Trigonal Sn2SeO3 from first principles

This crystal was built from SnS2 (Fd-3m) by replacing 75% of the S by Se in an ordered pattern, then replacing Se by O, then replacing S by Se.

Method
The geometry is from r2SCAN (VASP, 520 eV cutoff) under symmetry constraints. Single-point runs followed with the hybrid HSE06@PBE (GPAW). Values from PBEsol (Quantum ESPRESSO) and the machine-learned potential MACE-MPA-0 follow a separate relaxation.

Computing times, on virtual CPUs of a shared Intel Xeon server
Method | k-points | One run
r2SCAN (VASP) | 5×5×5 | not given
r2SCAN (GPAW) | 5×5×5 | 18 min on 8 CPUs
PBEsol (Quantum ESPRESSO) | 5×5×5 | not given
r2SCAN+D3(BJ) (VASP) | 5×5×5 | not given
HSE06@PBE (GPAW) | 3×3×3 | 4.4 min on 4 CPUs
MACE-MPA-0 | n/a | under 1 s on 1 CPU
One run is the wall time to compute the 12-atom cell from scratch, at fixed geometry with those k-points, plus any analysis of its bands, orbitals and charges, which differs between methods.

Structure
Trigonal, R-3m (No. 166, hexagonal axes), with a = 6.855 Å, c = 15.133 Å
O 18h (0.1325, 0.2651, 0.0924)
Se 6c (0, 0, 0.2835)
Sn 9d (0, 1/2, 1/2), 3a (0, 0, 0)

Stability
At 0 K, MACE-MPA-0 finds no imaginary vibration at the zone centre.

Properties
Band gap (eV): r2SCAN gives 2.10, HSE06@PBE gives 2.63, PBEsol gives 1.61
Formation energy (eV/atom): r2SCAN gives −1.326, PBEsol gives −1.241, MACE-MPA-0 gives −1.266
Volume per atom (Å³): r2SCAN gives 17.11, PBEsol gives 16.96, MACE-MPA-0 gives 17.63
Bulk modulus (GPa): MACE-MPA-0 gives 77
Harmonic-mean electron mass (m_e): r2SCAN gives 0.276, PBEsol gives 0.260
Harmonic-mean hole mass (m_e): r2SCAN gives 2.13

In r2SCAN the gap is indirect; the valence edge is mainly Se p and O p; the conduction edge is mainly Sn s and Se p.